Nb2VRh9 (P63/mmc)

The starting structure is that of NbRh3 (P63/mmc), with the Nb on one of its sites replaced by V.

VASP relaxed the atoms and the lattice in PBE, with PBE PAW potentials (V_pv, Nb_pv, Rh_pv), a 520 eV cutoff, Gaussian smearing of 0.1 eV and 6×6×2 k-points along the computed cell's own vectors. The spins are collinear and spin–orbit coupling is left out, so no moment has an orbital part. An atom's moment is the part within a sphere round it, so the atoms' moments needn't add up to the cell's.

Computing times, on virtual CPUs of a shared Intel Xeon server
Method | k-points | Work | Runs | Total CPU time
PBE (VASP) | 6×6×2 | 1 cell of 24 atoms, relaxed | 3 | 4.3 h
A total includes any relaxation, mostly from another method's geometry, and further runs for band edges, spin states, other properties or references, whose cells and meshes can differ.

The PBE formation energy is against the pure elements, each relaxed by the same method, and has no fitted corrections. In a test on known compounds, such values lay typically 0.05 eV per atom from measured enthalpies, and over 0.18 in one case of ten. It doesn't show whether the crystal is stable against other compounds.

The crystal is hexagonal (P63/mmc). Its 24-atom cell in extended XYZ format, in Å:
24
Lattice="5.4886 0 0 -2.7443 4.7533 0 0 0 13.3266" pbc="T T T"
V 0 0 3.332
V 0 0 9.995
Nb 0 3.169 5.499
Nb 2.744 1.584 7.827
Nb 2.744 1.584 12.163
Nb 0 3.169 1.164
Rh 1.402 2.359 3.332
Rh 2.744 0.035 3.332
Rh 4.086 2.359 3.332
Rh 1.342 2.394 9.995
Rh 0 4.719 9.995
Rh -1.342 2.394 9.995
Rh 0 1.558 12.195
Rh 1.395 3.974 12.195
Rh -1.395 3.974 12.195
Rh 2.744 3.195 1.132
Rh 1.349 0.779 1.132
Rh 4.139 0.779 1.132
Rh 2.744 3.195 5.531
Rh 1.349 0.779 5.531
Rh 4.139 0.779 5.531
Rh 0 1.558 7.795
Rh 1.395 3.974 7.795
Rh -1.395 3.974 7.795

Spin moments in μB, in the same order of atoms:
PBE: 0.00 0.00 0.00 0.00 0.00 0.00 0.00 0.00 0.00 0.00 0.00 0.00 0.00 0.00 0.00 0.00 0.00 0.00 0.00 0.00 0.00 0.00 0.00 0.00

Property | Method and value
Net spin moment of the 24-atom cell | PBE gives 0.00 μB
Formation energy | PBE gives −0.463 eV/atom
Volume | PBE gives 14.49 Å³ per atom

In PBE the state given has no atom with a moment of 0.1 μB or more, and no gap or one of under 0.1 eV. Its spins started with sizes of 2.5 μB on V. The crystal was first relaxed from a start with parallel spins, and one other pattern of signs was then tried at that geometry. That ended with much the same moments as the first. An order that wasn't tried may lie lower. The relaxation kept the symmetry of the atoms and their starting spins. Any distortions of under 0.02 Å were then averaged out.